Orthorhombic In4GaScP6 from first principles

This crystal was built from Ga5AlN6 (Pmm2; itself made from GaN by substitution) by replacing Al by Sc, then replacing 80% of the Ga by In in an ordered pattern, then replacing N by P.

Method
VASP relaxed the cell in r2SCAN, with PBE PAW potentials (P, Sc_sv, Ga_d, In_d), a 520 eV cutoff, Gaussian smearing of 0.02 eV. That geometry also served for the hybrid HSE06 (VASP). A copy was also relaxed with PBEsol (VASP).

Computing times, on virtual CPUs of a shared Intel Xeon server
Method | k-points | One run
r2SCAN (VASP) | 6×2×5 | 3.5 min on 4 CPUs
PBEsol (VASP) | 6×2×5 | 2.7 min on 2 CPUs
rSCAN (VASP) | 6×2×5 | 8.8 min on 2 CPUs
v2-sregTM (VASP) | 6×2×5 | 5.7 min on 2 CPUs
Hartree-Fock (VASP) | 4×1×3 | 11 min on 8 CPUs
HSE06 (VASP) | 4×1×3 | 7.9 min on 8 CPUs
One run is the wall time to compute the 12-atom cell from scratch, at fixed geometry with those k-points, plus any analysis of its bands, orbitals and charges, which differs between methods.

The formation energy's elemental references include orthorhombic P.

Structure
Orthorhombic, Pmm2 (No. 25), with a = 4.117 Å, b = 12.430 Å, c = 5.828 Å
P 2g (0, 0.1554, 0.756), 2h (1/2, 0.3300, 0.259), 1b (0, 1/2, 0.760), 1c (1/2, 0, 0.216)
Sc 1d (1/2, 1/2, 0.506)
Ga 1a (0, 0, 0.994)
In 2h (1/2, 0.1583, 0.496), 2g (0, 0.3270, 0.002)

Properties
Property | r2SCAN | HSE06 | PBEsol
Band gap (eV) | 1.42 | 1.84 | 1.01
Formation energy (eV/atom) | −0.500 | n/a | −0.328
Volume per atom (Å³) | 24.85 | n/a | 24.49
Harmonic-mean electron mass (m_e) | 0.193 | n/a | 0.155
Harmonic-mean hole mass (m_e) | 0.33 | n/a | 0.32

In r2SCAN the gap is nearly direct; the valence edge is mainly P p; the conduction edge is mainly P s, In s and Sc d. Hartree-Fock typically makes a semiconductor's gap 5.9 eV too wide. Hartree-Fock in the program VASP disagrees on the band gap, giving 7.45 eV.

Stability
At 0 K, the machine-learned potential PET-OMAD-S finds no imaginary vibration in a supercell of 48 atoms.